Crystal record: CuIrGa2 (Fm-3m)

CuIrGa2 was built from LiIrGa2 (Fm-3m) by replacing Li by Cu.

We optimised the atoms and lattice with plane-wave PBEsol in VASP, keeping the symmetry. For comparison we relaxed it with the machine-learned potential PET-OMAD-S and LDA (GPAW).

Computing times, on virtual CPUs of a shared Intel Xeon server
Method | k-points | One run
PBEsol (VASP) | 11×11×11 | not given
LDA (GPAW) | 11×11×11 | 38 s on 2 CPUs
r2SCAN+rVV10 (VASP) | 11×11×11 | not given
PET-OMAD-S | n/a | under 1 s on 1 CPU
One run is the wall time to compute the 4-atom cell from scratch, at fixed geometry with those k-points, plus any analysis of its bands, orbitals and charges, which differs between methods.

A machine-learned potential finds that this structure, once disturbed, distorts and gains at least 62 meV per atom. The Fermi velocity is from interpolated bands, which at times puts it 10 to 20% too low. The density of states is a broadened average over interpolated bands, and can be 20% or more from the value at the Fermi level itself.

data_CuIrGa2
_symmetry_space_group_name_H-M 'Fm-3m'
_symmetry_Int_Tables_number 225
_cell_length_a 6.016
_cell_length_b 6.016
_cell_length_c 6.016
_cell_angle_alpha 90
_cell_angle_beta 90
_cell_angle_gamma 90
loop_
_atom_site_label
_atom_site_fract_x
_atom_site_fract_y
_atom_site_fract_z
Cu1 0 0 0.5
Ga1 0.25 0.25 0.25
Ir1 0 0 0

At 0 K, PBEsol finds almost no stiffness against one strain.

Property | Method and value
Formation energy (eV/atom) | PBEsol gives −0.214, PET-OMAD-S gives −0.202, LDA gives −0.201
Volume per atom (Å³) | PBEsol gives 13.61, PET-OMAD-S gives 13.57, LDA gives 13.29
Density of states at E_F (states/eV per atom) | PBEsol gives 0.40, LDA gives 0.39
Highest phonon at Γ (cm⁻¹) | PBEsol gives 188, PET-OMAD-S gives 184, LDA gives 193
Mean Fermi velocity (10⁵ m/s) | PBEsol gives 7.8, LDA gives 7.9

It has no band gap in PBEsol.